Crystal record: In3GaAs2Sb2 (Cm)

The starting structure is that of GaAlAs2 (R3m), with half of the As replaced by Sb and Al replaced by In and half of the Ga replaced by In in one ordered arrangement.

How was it computed?
Structure relaxed by r2SCAN in the program VASP. Relaxed separately: PBEsol (GPAW) and the machine-learned potential PET-MAD-S 1.6.

Computing times, on virtual CPUs of a shared Intel Xeon server
Method | k-points | One run
r2SCAN (VASP) | 6×6×3 | not given
r2SCAN (GPAW) | 6×6×3 | 13 min on 8 CPUs
PBEsol (GPAW) | 6×6×3 | 3.9 min on 2 CPUs
PET-MAD-S 1.6 | n/a | under 1 s on 1 CPU
One run is the wall time to compute the 8-atom cell from scratch, at fixed geometry with those k-points, plus any analysis of its bands, orbitals and charges, which differs between methods.

The hardness isn't simulated, but is estimated as 0.151 times the shear modulus, by Teter's empirical rule. In tests on known covalent crystals, that was typically within 20% of the measured hardness, and at times 50% off. It leaves out the hardening of real samples by alloying, dopants and other defects.

Where are the atoms?
The crystal is monoclinic, Cm (No. 8), with a = 14.590 Å, b = 4.401 Å, c = 7.646 Å, β = 100.0°. Its sites are Ga 2a (0.2430, 0, 0.747); As 2a (0.5593, 0, 0.187), 2a (0.0716, 0, 0.691); In 2a (0.0048, 0, 0.998), 2a (0.7428, 0, 0.247), 2a (0.5093, 0, 0.507); Sb 2a (0.3120, 0, 0.451), 2a (0.8072, 0, 0.922).

What is known of its stability?
At 0 K, PBEsol finds no imaginary vibration at the zone centre.

What does the calculation predict?
Property | r2SCAN | PBEsol | PET-MAD-S 1.6
Formation energy (eV/atom) | −0.302 | −0.146 | −0.298
Volume per atom (Å³) | 30.22 | 29.68 | 30.06
Bulk modulus (GPa) | n/a | 52 | 50
Vickers hardness estimate (GPa) | n/a | 3.8 | 3.7
Shear modulus (GPa) | n/a | 25 | 25
Debye temperature from elasticity (K) | n/a | 227 | 224

It has no band gap in r2SCAN.